Crystal record: CsK3H4 (I4/mmm)

The starting structure is a calculated one from the Alexandria database (agm006016571).

r2SCAN: meta-GGA DFT (our DFT code), gave the structure
HSE06: hybrid DFT (VASP), at the r2SCAN geometry
PBEsol: plane-wave DFT (our DFT code), relaxed for itself

Computing times, on virtual CPUs of a shared Intel Xeon server
Method | k-points | One run
r2SCAN (our DFT code) | 6×6×6 | 49 s on 1 CPU
PBEsol (our DFT code) | 6×6×6 | 27 s on 1 CPU
r2SCAN+D3(BJ) (our DFT code) | 6×6×6 | 47 s on 1 CPU
TASK (VASP) | 6×6×6 | not given
HSE06 (VASP) | 3×3×3 | not given
HISS (our DFT code) | 3×3×3 | 63 s on 1 CPU
One run is the wall time to compute the 8-atom cell from scratch, at fixed geometry with those k-points, plus any analysis of its bands, orbitals and charges, which differs between methods.

data_CsK3H4
_symmetry_space_group_name_H-M 'I4/mmm'
_symmetry_Int_Tables_number 139
_cell_length_a 5.916
_cell_length_b 5.916
_cell_length_c 11.665
_cell_angle_alpha 90
_cell_angle_beta 90
_cell_angle_gamma 90
loop_
_atom_site_label
_atom_site_fract_x
_atom_site_fract_y
_atom_site_fract_z
H1 0 0.5 0
H2 0 0 0.2669
K1 0 0 0.5
K2 0 0.5 0.25
Cs1 0 0 0

Cs has 6 H at 2.96 to 3.11 Å; K has 6 H at 2.72 to 2.96 Å.

Property | r2SCAN | HSE06 | PBEsol
Band gap (eV) | 2.95 | 3.56 | 2.34
Formation energy (eV/atom) | −0.255 | n/a | −0.191
Volume per atom (Å³) | 25.52 | n/a | 24.61
Mean static permittivity | 10.9 | n/a | 12.1
Bulk modulus (GPa) | n/a | n/a | 13
Harmonic-mean electron mass (m_e) | 0.529 | n/a | 0.509

In r2SCAN the gap is direct; the valence edge is mainly H s. TASK in the program VASP disagrees on the band gap, giving 5.22 eV. Local-orbital LDA in the program CP2K disagrees on the volume per atom, giving 22.24 Å³.

At 0 K, r2SCAN finds no imaginary vibration at the zone centre, though local-orbital LDA in the program CP2K finds it unstable, with imaginary vibration at the zone centre (down to 56i cm⁻¹).